Relaxed structures: Cu3PSe4

In Cu3PSe4, one P atom in 4 was replaced by Pb or Bi. All runs used one cell of 32 atoms, in which the atoms and the lattice relaxed.

Pb substituting for P in Cu3PSe4 (Pmn21), 1 in 4, relaxed in r2SCAN:
32
Lattice="0 -6.7407 6.4463 0 6.7498 6.4557 -7.7429 0.0045 6.451" pbc="T T T"
Se 0 -1.342 2.307
Pb 0 1.125 3.259
Se 0 -5.562 5.596
Se -3.834 1.001 5.649
Se -1.978 -2.205 5.684
Se 0 1.233 5.902
Cu -1.993 -4.511 6.44
Cu 0 5.641 6.398
P -3.87 -1.132 6.458
Cu 0 -1.046 6.571
Cu -1.995 2.234 6.622
Se -2.138 -4.317 8.804
Se -3.934 -1.139 8.753
Se -5.605 2.428 8.808
Se -3.809 5.606 8.757
Se 0 -1.031 8.997
Se -1.899 2.199 9.017
Cu -3.854 -5.698 9.702
Cu -5.805 -2.25 9.74
Cu -1.999 -2.131 9.728
Cu -3.889 1.047 9.707
P 0 1.137 9.742
Cu -1.938 4.495 9.745
Cu -5.744 4.614 9.733
Se -2.048 -2.277 12.122
Se -5.765 -2.2 12.135
Se -3.909 1.006 12.1
Se -5.695 4.469 12.127
Cu -5.75 -4.507 12.891
P -3.873 -1.128 12.909
Cu -5.748 2.238 13.073
Se -5.844 2.203 15.467

Pb substituting for P in Cu3PSe4 (Pmn21), 1 in 4, relaxed in PBEsol:
32
Lattice="0 -6.6869 6.4008 0 6.6944 6.4085 -7.6827 0.0037 6.4046" pbc="T T T"
Se 0 -1.353 2.273
Pb 0 1.11 3.235
Se 0 -5.52 5.58
Se -1.942 -2.198 5.638
Se -3.8 1.024 5.601
Se 0 1.217 5.881
Cu 0 5.59 6.335
Cu -1.976 -4.475 6.386
P -3.843 -1.119 6.413
Cu 0 -1.05 6.518
Cu -1.982 2.219 6.58
Se -2.134 -4.272 8.729
Se -3.905 -1.133 8.721
Se -5.549 2.418 8.733
Se -3.778 5.558 8.724
Se 0 -1.054 8.916
Se -1.91 2.192 8.949
Cu -3.817 -5.655 9.636
Cu -3.866 1.035 9.64
Cu -5.761 -2.23 9.675
Cu -1.981 -2.113 9.664
P 0 1.122 9.667
Cu -1.921 4.46 9.678
Cu -5.702 4.578 9.668
Se -2.005 -2.272 12.029
Se -5.741 -2.194 12.042
Se -3.882 1.028 12.006
Se -5.678 4.419 12.033
Cu -5.706 -4.471 12.79
P -3.84 -1.115 12.818
Cu -5.701 2.223 12.985
Se -5.772 2.196 15.354

Pb substituting for P in Cu3PSe4 (Pmn21), 1 in 4, relaxed in r2SCAN+rVV10:
32
Lattice="0 -6.7049 6.4227 0 6.7138 6.4321 -7.6975 0.0045 6.4274" pbc="T T T"
Se 0 -1.338 2.29
Pb 0 1.117 3.247
Se 0 -5.534 5.578
Se -3.81 1.002 5.625
Se -1.96 -2.196 5.661
Se 0 1.227 5.881
Cu -1.981 -4.488 6.414
P -3.848 -1.125 6.434
Cu 0 5.606 6.366
Cu 0 -1.044 6.547
Cu -1.987 2.222 6.606
Se -3.912 -1.133 8.723
Se -3.785 5.577 8.727
Se -2.126 -4.29 8.767
Se -5.571 2.419 8.771
Se 0 -1.03 8.957
Se -1.894 2.191 8.984
Cu -3.828 -5.67 9.67
Cu -5.77 -2.235 9.71
Cu -1.986 -2.117 9.698
Cu -3.869 1.039 9.675
P 0 1.131 9.706
Cu -1.927 4.474 9.715
Cu -5.711 4.593 9.702
Se -2.028 -2.271 12.075
Se -5.738 -2.191 12.089
Se -3.888 1.007 12.052
Se -5.669 4.438 12.08
Cu -5.717 -4.484 12.841
P -3.849 -1.121 12.862
Cu -5.711 2.227 13.033
Se -5.803 2.195 15.412

Bi substituting for P in Cu3PSe4 (Pmn21), 1 in 4, relaxed in r2SCAN:
32
Lattice="0 -6.7432 6.4429 0 6.7499 6.4499 -7.779 0.0033 6.4464" pbc="T T T"
Se 0 -1.389 2.29
Bi 0 1.12 3.239
Se 0 -5.557 5.585
Se -1.987 -2.204 5.683
Se -3.857 0.995 5.651
Se 0 1.252 5.916
Cu -2.001 -4.51 6.437
P -3.886 -1.137 6.446
Cu 0 5.651 6.387
Cu 0 -1.033 6.567
Cu -2.012 2.228 6.627
Se -3.95 -1.152 8.74
Se -3.829 5.595 8.744
Se -2.173 -4.308 8.796
Se -5.606 2.439 8.8
Se 0 -1.033 8.991
Se -1.908 2.194 9.015
Cu -3.875 -5.71 9.693
Cu -5.831 -2.248 9.736
Cu -2.009 -2.122 9.725
Cu -3.904 1.037 9.697
P 0 1.137 9.73
Cu -1.948 4.499 9.74
Cu -5.77 4.625 9.728
Se -2.065 -2.277 12.119
Se -5.792 -2.2 12.129
Se -3.922 0.998 12.097
Se -5.714 4.47 12.123
Cu -5.778 -4.507 12.883
P -3.893 -1.134 12.892
Cu -5.767 2.231 13.073
Se -5.871 2.197 15.462

Bi substituting for P in Cu3PSe4 (Pmn21), 1 in 4, relaxed in PBEsol:
32
Lattice="0 -6.6872 6.3996 0 6.6881 6.4006 -7.7152 0.0005 6.4001" pbc="T T T"
Se 0 -1.408 2.253
Bi 0 1.1 3.213
Se 0 -5.513 5.57
Se -1.949 -2.195 5.636
Se -3.823 1.017 5.604
Se 0 1.238 5.899
Cu 0 5.592 6.32
Cu -1.982 -4.472 6.383
P -3.856 -1.124 6.403
Cu 0 -1.037 6.511
Cu -2.002 2.21 6.584
Se -2.172 -4.261 8.721
Se -3.914 -1.151 8.708
Se -5.543 2.426 8.722
Se -3.801 5.537 8.709
Se 0 -1.054 8.909
Se -1.925 2.18 8.949
Cu -3.829 -5.672 9.634
Cu -3.886 1.016 9.634
Cu -5.782 -2.228 9.669
Cu -1.981 -2.105 9.665
P 0 1.127 9.653
Cu -1.934 4.46 9.67
Cu -5.734 4.583 9.665
Se -2.022 -2.275 12.028
Se -5.767 -2.195 12.036
Se -3.892 1.017 12.004
Se -5.693 4.413 12.028
Cu -5.734 -4.471 12.783
P -3.859 -1.123 12.803
Cu -5.713 2.21 12.984
Se -5.79 2.18 15.349

Bi substituting for P in Cu3PSe4 (Pmn21), 1 in 4, relaxed in r2SCAN+rVV10:
32
Lattice="0 -6.7074 6.4203 0 6.7129 6.426 -7.7331 0.0028 6.4231" pbc="T T T"
Se 0 -1.389 2.269
Bi 0 1.108 3.228
Se 0 -5.529 5.568
Se -3.834 0.996 5.627
Se -1.967 -2.193 5.662
Se 0 1.253 5.897
Cu -1.987 -4.487 6.413
P -3.864 -1.13 6.422
Cu 0 5.613 6.352
Cu 0 -1.026 6.54
Cu -2.007 2.215 6.612
Se -3.927 -1.148 8.71
Se -3.806 5.562 8.713
Se -2.161 -4.281 8.761
Se -5.572 2.429 8.764
Se 0 -1.033 8.951
Se -1.905 2.183 8.985
Cu -3.846 -5.685 9.663
Cu -5.797 -2.233 9.707
Cu -1.994 -2.107 9.695
Cu -3.887 1.025 9.666
P 0 1.131 9.693
Cu -1.936 4.477 9.71
Cu -5.739 4.603 9.698
Se -2.047 -2.272 12.072
Se -5.766 -2.19 12.085
Se -3.899 0.999 12.05
Se -5.686 4.438 12.075
Cu -5.746 -4.484 12.836
P -3.869 -1.127 12.845
Cu -5.726 2.218 13.035
Se -5.828 2.186 15.409
